Relaxed structures: Mg2SiGeO6

In Mg2SiGeO6, every Ge atom was replaced by Ti or Sn. Each began in the structure of Mg2SiGeO6, and the atoms and the lattice relaxed within its symmetry.

Mg2SnSiO6 (Cm), held on the lattice of Mg2SiGeO6, relaxed in PBE (VASP):
{"group": "Cm", "cell": {"a": 11.031, "b": 2.911, "c": 6.438, "beta": 105.46}, "sites": [["Mg", "2a", 0.1157, 0, 0.8216], ["Mg", "2a", 0.3651, 0.5, 0.1622], ["O", "2a", 0.0024, 0.5, 0.7784], ["O", "2a", 0.1735, 0, 0.5572], ["O", "2a", 0.2087, 0, 0.1343], ["O", "2a", 0.3106, 0.5, 0.8386], ["O", "2a", 0.3465, 0.5, 0.4878], ["O", "2a", 0.4762, 0, 0.2108], ["Si", "2a", 0.3491, 0, 0.6832], ["Sn", "2a", 0.1521, 0.5, 0.3258]]}
